Relaxed structures: TiCoGe2Si2

In TiCoGe2Si2, every Ti atom was replaced by Ni, Zr or Hf. Each began in the structure of TiCoGe2Si2, and the atoms and the lattice relaxed within its symmetry.

TiCoGe2Si2 (R3m), relaxed in r2SCAN (our DFT code):
{"group": "R3m", "cell": {"a": 3.692, "c": 23.36}, "sites": [["Co", "3a", 0, 0, 0.0027], ["Ge", "3a", 0, 0, 0.6256], ["Ge", "3a", 0, 0, 0.898], ["Si", "3a", 0, 0, 0.0981], ["Si", "3a", 0, 0, 0.3787], ["Ti", "3a", 0, 0, 0.4969]]}

TiCoGe2Si2 (R3m), relaxed in PBEsol (our DFT code):
{"group": "R3m", "cell": {"a": 3.672, "c": 23.32}, "sites": [["Co", "3a", 0, 0, 0.9973], ["Ge", "3a", 0, 0, 0.1027], ["Ge", "3a", 0, 0, 0.3742], ["Si", "3a", 0, 0, 0.6215], ["Si", "3a", 0, 0, 0.9013], ["Ti", "3a", 0, 0, 0.5031]]}

TiCoGe2Si2 (R3m), relaxed in AM05 (VASP):
{"group": "R3m", "cell": {"a": 3.67, "c": 23.33}, "sites": [["Co", "3a", 0, 0, 0.0027], ["Ge", "3a", 0, 0, 0.6263], ["Ge", "3a", 0, 0, 0.8972], ["Si", "3a", 0, 0, 0.0986], ["Si", "3a", 0, 0, 0.3785], ["Ti", "3a", 0, 0, 0.4966]]}

TiCoGe2Si2 (R3m), relaxed in SCAN+rVV10 (VASP):
{"group": "R3m", "cell": {"a": 3.668, "c": 23.295}, "sites": [["Co", "3a", 0, 0, 0.9976], ["Ge", "3a", 0, 0, 0.1023], ["Ge", "3a", 0, 0, 0.3734], ["Si", "3a", 0, 0, 0.6218], ["Si", "3a", 0, 0, 0.9019], ["Ti", "3a", 0, 0, 0.503]]}

TiCoGe2Si2 (R3m), relaxed in r2SCAN+rVV10 (our DFT code):
{"group": "R3m", "cell": {"a": 3.682, "c": 23.326}, "sites": [["Co", "3a", 0, 0, 0.0026], ["Ge", "3a", 0, 0, 0.6256], ["Ge", "3a", 0, 0, 0.8979], ["Si", "3a", 0, 0, 0.0982], ["Si", "3a", 0, 0, 0.3786], ["Ti", "3a", 0, 0, 0.497]]}

TiCoGe2Si2 (R3m), relaxed in HSE06 (our DFT code):
{"group": "R3m", "cell": {"a": 3.673, "c": 23.339}, "sites": [["Co", "3a", 0, 0, 0.0028], ["Ge", "3a", 0, 0, 0.6257], ["Ge", "3a", 0, 0, 0.8979], ["Si", "3a", 0, 0, 0.0982], ["Si", "3a", 0, 0, 0.3785], ["Ti", "3a", 0, 0, 0.4969]]}

NiCoGe2Si2 (R3m), relaxed in AM05 (VASP):
{"group": "R3m", "cell": {"a": 3.862, "c": 19.08}, "sites": [["Co", "3a", 0, 0, 0.9968], ["Ge", "3a", 0, 0, 0.1249], ["Ge", "3a", 0, 0, 0.3714], ["Ni", "3a", 0, 0, 0.5034], ["Si", "3a", 0, 0, 0.6244], ["Si", "3a", 0, 0, 0.879]]}

NiCoGe2Si2 (R3m), relaxed in r2SCAN+rVV10 (our DFT code):
{"group": "R3m", "cell": {"a": 3.859, "c": 19.057}, "sites": [["Co", "3a", 0, 0, 0.9968], ["Ge", "3a", 0, 0, 0.1249], ["Ge", "3a", 0, 0, 0.3715], ["Ni", "3a", 0, 0, 0.5033], ["Si", "3a", 0, 0, 0.6245], ["Si", "3a", 0, 0, 0.879]]}

NiCoGe2Si2 (R3m), relaxed in HSE06 (our DFT code):
{"group": "R3m", "cell": {"a": 3.853, "c": 19.089}, "sites": [["Co", "3a", 0, 0, 0.9967], ["Ge", "3a", 0, 0, 0.1244], ["Ge", "3a", 0, 0, 0.3717], ["Ni", "3a", 0, 0, 0.5033], ["Si", "3a", 0, 0, 0.6244], ["Si", "3a", 0, 0, 0.8794]]}

ZrCoGe2Si2 (R3m), relaxed in r2SCAN (our DFT code):
{"group": "R3m", "cell": {"a": 3.732, "c": 24.285}, "sites": [["Co", "3a", 0, 0, 0.0023], ["Ge", "3a", 0, 0, 0.628], ["Ge", "3a", 0, 0, 0.9029], ["Si", "3a", 0, 0, 0.0935], ["Si", "3a", 0, 0, 0.3763], ["Zr", "3a", 0, 0, 0.4969]]}

ZrCoGe2Si2 (R3m), relaxed in PBEsol (our DFT code):
{"group": "R3m", "cell": {"a": 3.711, "c": 24.225}, "sites": [["Co", "3a", 0, 0, 0.9976], ["Ge", "3a", 0, 0, 0.0976], ["Ge", "3a", 0, 0, 0.3718], ["Si", "3a", 0, 0, 0.6239], ["Si", "3a", 0, 0, 0.9059], ["Zr", "3a", 0, 0, 0.5032]]}

ZrCoGe2Si2 (R3m), relaxed in AM05 (VASP):
{"group": "R3m", "cell": {"a": 3.709, "c": 24.233}, "sites": [["Co", "3a", 0, 0, 0.0023], ["Ge", "3a", 0, 0, 0.6287], ["Ge", "3a", 0, 0, 0.9023], ["Si", "3a", 0, 0, 0.0939], ["Si", "3a", 0, 0, 0.3761], ["Zr", "3a", 0, 0, 0.4966]]}

ZrCoGe2Si2 (R3m), relaxed in r2SCAN+rVV10 (our DFT code):
{"group": "R3m", "cell": {"a": 3.722, "c": 24.247}, "sites": [["Co", "3a", 0, 0, 0.9977], ["Ge", "3a", 0, 0, 0.0971], ["Ge", "3a", 0, 0, 0.372], ["Si", "3a", 0, 0, 0.6237], ["Si", "3a", 0, 0, 0.9064], ["Zr", "3a", 0, 0, 0.5031]]}

ZrCoGe2Si2 (R3m), relaxed in HSE06 (our DFT code):
{"group": "R3m", "cell": {"a": 3.713, "c": 24.291}, "sites": [["Co", "3a", 0, 0, 0.9976], ["Ge", "3a", 0, 0, 0.097], ["Ge", "3a", 0, 0, 0.3721], ["Si", "3a", 0, 0, 0.6236], ["Si", "3a", 0, 0, 0.9066], ["Zr", "3a", 0, 0, 0.5031]]}

HfCoGe2Si2 (R3m), relaxed in r2SCAN (our DFT code):
{"group": "R3m", "cell": {"a": 3.726, "c": 24.018}, "sites": [["Co", "3a", 0, 0, 0.9976], ["Ge", "3a", 0, 0, 0.0982], ["Ge", "3a", 0, 0, 0.3724], ["Hf", "3a", 0, 0, 0.5032], ["Si", "3a", 0, 0, 0.6232], ["Si", "3a", 0, 0, 0.9054]]}

HfCoGe2Si2 (R3m), relaxed in PBEsol (our DFT code):
{"group": "R3m", "cell": {"a": 3.708, "c": 23.981}, "sites": [["Co", "3a", 0, 0, 0.0024], ["Ge", "3a", 0, 0, 0.6279], ["Ge", "3a", 0, 0, 0.9014], ["Hf", "3a", 0, 0, 0.4968], ["Si", "3a", 0, 0, 0.095], ["Si", "3a", 0, 0, 0.3765]]}

HfCoGe2Si2 (R3m), relaxed in AM05 (VASP):
{"group": "R3m", "cell": {"a": 3.705, "c": 23.987}, "sites": [["Co", "3a", 0, 0, 0.0024], ["Ge", "3a", 0, 0, 0.6284], ["Ge", "3a", 0, 0, 0.9013], ["Hf", "3a", 0, 0, 0.4966], ["Si", "3a", 0, 0, 0.0949], ["Si", "3a", 0, 0, 0.3765]]}

HfCoGe2Si2 (R3m), relaxed in SCAN+rVV10 (VASP):
{"group": "R3m", "cell": {"a": 3.699, "c": 23.881}, "sites": [["Co", "3a", 0, 0, 0.002], ["Ge", "3a", 0, 0, 0.6284], ["Ge", "3a", 0, 0, 0.9013], ["Hf", "3a", 0, 0, 0.497], ["Si", "3a", 0, 0, 0.0948], ["Si", "3a", 0, 0, 0.3765]]}

HfCoGe2Si2 (R3m), relaxed in r2SCAN+rVV10 (our DFT code):
{"group": "R3m", "cell": {"a": 3.715, "c": 23.978}, "sites": [["Co", "3a", 0, 0, 0.9977], ["Ge", "3a", 0, 0, 0.0982], ["Ge", "3a", 0, 0, 0.3724], ["Hf", "3a", 0, 0, 0.5031], ["Si", "3a", 0, 0, 0.6233], ["Si", "3a", 0, 0, 0.9053]]}

HfCoGe2Si2 (R3m), relaxed in HSE06 (our DFT code):
{"group": "R3m", "cell": {"a": 3.711, "c": 24.089}, "sites": [["Co", "3a", 0, 0, 0.9976], ["Ge", "3a", 0, 0, 0.0977], ["Ge", "3a", 0, 0, 0.3724], ["Hf", "3a", 0, 0, 0.5031], ["Si", "3a", 0, 0, 0.6233], ["Si", "3a", 0, 0, 0.9059]]}

ZrCoGe2Si2 (R3m), held on the lattice of TiCoGe2Si2, relaxed in r2SCAN (our DFT code):
{"group": "R3m", "cell": {"a": 3.692, "c": 23.368}, "sites": [["Co", "3a", 0, 0, 0.998], ["Ge", "3a", 0, 0, 0.0978], ["Ge", "3a", 0, 0, 0.3721], ["Si", "3a", 0, 0, 0.6241], ["Si", "3a", 0, 0, 0.9054], ["Zr", "3a", 0, 0, 0.5026]]}

ZrCoGe2Si2 (R3m), held on the lattice of TiCoGe2Si2, relaxed in PBEsol (our DFT code):
{"group": "R3m", "cell": {"a": 3.672, "c": 23.321}, "sites": [["Co", "3a", 0, 0, 0.002], ["Ge", "3a", 0, 0, 0.6279], ["Ge", "3a", 0, 0, 0.9017], ["Si", "3a", 0, 0, 0.0951], ["Si", "3a", 0, 0, 0.3758], ["Zr", "3a", 0, 0, 0.4974]]}

ZrCoGe2Si2 (R3m), held on the lattice of TiCoGe2Si2, relaxed in AM05 (VASP):
{"group": "R3m", "cell": {"a": 3.67, "c": 23.331}, "sites": [["Co", "3a", 0, 0, 0.002], ["Ge", "3a", 0, 0, 0.6284], ["Ge", "3a", 0, 0, 0.9016], ["Si", "3a", 0, 0, 0.095], ["Si", "3a", 0, 0, 0.3758], ["Zr", "3a", 0, 0, 0.4972]]}

ZrCoGe2Si2 (R3m), held on the lattice of TiCoGe2Si2, relaxed in r2SCAN+rVV10 (our DFT code):
{"group": "R3m", "cell": {"a": 3.681, "c": 23.331}, "sites": [["Co", "3a", 0, 0, 0.002], ["Ge", "3a", 0, 0, 0.6279], ["Ge", "3a", 0, 0, 0.9022], ["Si", "3a", 0, 0, 0.0946], ["Si", "3a", 0, 0, 0.3758], ["Zr", "3a", 0, 0, 0.4975]]}

ZrCoGe2Si2 (R3m), held on the lattice of TiCoGe2Si2, relaxed in HSE06 (our DFT code):
{"group": "R3m", "cell": {"a": 3.672, "c": 23.344}, "sites": [["Co", "3a", 0, 0, 0.0021], ["Ge", "3a", 0, 0, 0.6279], ["Ge", "3a", 0, 0, 0.9024], ["Si", "3a", 0, 0, 0.0944], ["Si", "3a", 0, 0, 0.3758], ["Zr", "3a", 0, 0, 0.4974]]}
